Relaxed structures: MoSSe

In MoSSe, one Se atom in 12 (site 2 of 2) was replaced by As or Sb. All runs used one cell of 36 atoms, in which the atoms and the lattice relaxed.

MoSSe (P-6m2), relaxed in r2SCAN+D3(BJ) (VASP):
{"group": "P-6m2", "cell": {"a": 3.233, "c": 25.334}, "sites": [["Mo", "1a", 0, 0, 0], ["Mo", "1b", 0, 0, 0.5], ["Mo", "2i", "2/3", "1/3", 0.2507], ["S", "2g", 0, 0, 0.3108], ["S", "2i", "2/3", "1/3", 0.0606], ["Se", "2g", 0, 0, 0.1839], ["Se", "2i", "2/3", "1/3", 0.4336]]}

As substituting for Se (site 2 of 2) in MoSSe (P-6m2), 1 in 12, relaxed in r2SCAN+D3(BJ) (VASP):
{"group": "P31m", "cell": {"a": 5.602, "c": 25.197}, "sites": [["As", "1a", 0, 0, 0.4307], ["Mo", "1a", 0, 0, 0.2526], ["Mo", "1a", 0, 0, 0.7486], ["Mo", "2b", "1/3", "2/3", 0.2528], ["Mo", "2b", "1/3", "2/3", 0.7486], ["Mo", "3c", 0, 0.6667, 0.0006], ["Mo", "3c", 0, 0.6671, 0.498], ["S", "1a", 0, 0, 0.0615], ["S", "1a", 0, 0, 0.9398], ["S", "2b", "1/3", "2/3", 0.0615], ["S", "2b", "1/3", "2/3", 0.9398], ["S", "3c", 0, 0.6667, 0.6882], ["S", "3c", 0, 0.6679, 0.313], ["Se", "1a", 0, 0, 0.5645], ["Se", "2b", "1/3", "2/3", 0.4316], ["Se", "2b", "1/3", "2/3", 0.5652], ["Se", "3c", 0, 0.6663, 0.1855], ["Se", "3c", 0, 0.6666, 0.8157]]}

As substituting for Se (site 2 of 2) in MoSSe (P-6m2), 1 in 12, relaxed in PBE+D3(BJ) (VASP):
{"group": "P31m", "cell": {"a": 5.56, "c": 24.677}, "sites": [["As", "1a", 0, 0, 0.4278], ["Mo", "1a", 0, 0, 0.2524], ["Mo", "1a", 0, 0, 0.7488], ["Mo", "2b", "1/3", "2/3", 0.2528], ["Mo", "2b", "1/3", "2/3", 0.7488], ["Mo", "3c", 0, 0.6667, 0.0006], ["Mo", "3c", 0, 0.6671, 0.498], ["S", "1a", 0, 0, 0.0632], ["S", "1a", 0, 0, 0.938], ["S", "2b", "1/3", "2/3", 0.0632], ["S", "2b", "1/3", "2/3", 0.938], ["S", "3c", 0, 0.6668, 0.6866], ["S", "3c", 0, 0.6685, 0.3147], ["Se", "1a", 0, 0, 0.5666], ["Se", "2b", "1/3", "2/3", 0.4294], ["Se", "2b", "1/3", "2/3", 0.5674], ["Se", "3c", 0, 0.666, 0.1833], ["Se", "3c", 0, 0.6666, 0.8181]]}

Sb substituting for Se (site 2 of 2) in MoSSe (P-6m2), 1 in 12, relaxed in r2SCAN+D3(BJ) (VASP):
{"group": "P31m", "cell": {"a": 5.59, "c": 25.625}, "sites": [["Mo", "1a", 0, 0, 0.2474], ["Mo", "1a", 0, 0, 0.7512], ["Mo", "2b", "1/3", "2/3", 0.2471], ["Mo", "2b", "1/3", "2/3", 0.7512], ["Mo", "3c", 0, 0.6651, 0.5044], ["Mo", "3c", 0, 0.6667, 0.9992], ["S", "1a", 0, 0, 0.0591], ["S", "1a", 0, 0, 0.9392], ["S", "2b", "1/3", "2/3", 0.0591], ["S", "2b", "1/3", "2/3", 0.9392], ["S", "3c", 0, 0.6659, 0.3067], ["S", "3c", 0, 0.6668, 0.6917], ["Sb", "1a", 0, 0, 0.4239], ["Se", "1a", 0, 0, 0.569], ["Se", "2b", "1/3", "2/3", 0.4376], ["Se", "2b", "1/3", "2/3", 0.5704], ["Se", "3c", 0, 0.6666, 0.8173], ["Se", "3c", 0, 0.667, 0.1811]]}

Sb substituting for Se (site 2 of 2) in MoSSe (P-6m2), 1 in 12, relaxed in PBE+D3(BJ) (VASP):
{"group": "P31m", "cell": {"a": 5.549, "c": 25.055}, "sites": [["Mo", "1a", 0, 0, 0.2479], ["Mo", "1a", 0, 0, 0.7511], ["Mo", "2b", "1/3", "2/3", 0.2476], ["Mo", "2b", "1/3", "2/3", 0.751], ["Mo", "3c", 0, 0.665, 0.5039], ["Mo", "3c", 0, 0.6667, 0.9993], ["S", "1a", 0, 0, 0.0611], ["S", "1a", 0, 0, 0.9376], ["S", "2b", "1/3", "2/3", 0.0611], ["S", "2b", "1/3", "2/3", 0.9376], ["S", "3c", 0, 0.6661, 0.309], ["S", "3c", 0, 0.6668, 0.6898], ["Sb", "1a", 0, 0, 0.4208], ["Se", "1a", 0, 0, 0.5708], ["Se", "2b", "1/3", "2/3", 0.4347], ["Se", "2b", "1/3", "2/3", 0.5722], ["Se", "3c", 0, 0.6666, 0.8194], ["Se", "3c", 0, 0.667, 0.1793]]}
